Monoclinic W2ReMoP8 from first principles

W2ReMoP8 was built from WMoP4 (Cm; itself made from MoP2 by substitution) by making a 1 + 1 superlattice of Mo and Re (010) planes (on the ordered crystal's own axes).

VASP relaxed the cell in r2SCAN, with PBE PAW potentials (P, Mo_sv, W_sv, Re), a 450 eV cutoff, Gaussian smearing of 0.1 eV. A copy was also relaxed with the machine-learned potential MACE-MPA-0.

Computing times, on virtual CPUs of a shared server
Method | k-points | One run
r2SCAN (VASP) | 10×7×3 | not given
r2SCAN (GPAW) | 10×7×3 | 6.6 min on 8 CPUs
r2SCAN+rVV10 (VASP) | 10×7×3 | not given
MACE-MPA-0 | n/a | under 1 s on 1 CPU
One run is the wall time to compute the 12-atom cell from scratch, at fixed geometry with those k-points, plus any analysis of its bands, orbitals and charges, which differs between methods.

The density of states is a broadened average over interpolated bands, and can be 20% or more from the value at the Fermi level itself. The formation energy's elemental references include orthorhombic P.

Formation energy (eV/atom): r2SCAN gives −0.408, MACE-MPA-0 gives −0.408
Volume per atom (Å³): r2SCAN gives 14.65, MACE-MPA-0 gives 14.40
Bulk modulus (GPa): MACE-MPA-0 gives 216
Density of states within 0.4 eV of E_F (states/eV per atom): r2SCAN gives 0.21

It has no band gap in r2SCAN, and the states at the Fermi level are mainly Re d, W d and P p.

At 0 K, MACE-MPA-0 finds no imaginary vibration in a supercell of 48 atoms.

The crystal is monoclinic (Pm). Its primitive cell in extended XYZ format, in Å:
12
Lattice="0 0 3.1653 4.9906 0.0007 0 0.001 11.1301 0" pbc="T T T"
P 1.893 4.795 0
P 1.898 10.361 1.583
P 4.399 6.322 0
P 4.385 0.766 1.583
P 0.975 7.801 0
P 0.986 2.223 1.583
P 3.468 3.334 0
P 3.485 8.896 1.583
Re 2.491 1.079 0
Mo 2.483 6.611 1.583
W 4.985 10.099 0
W 4.99 4.499 1.583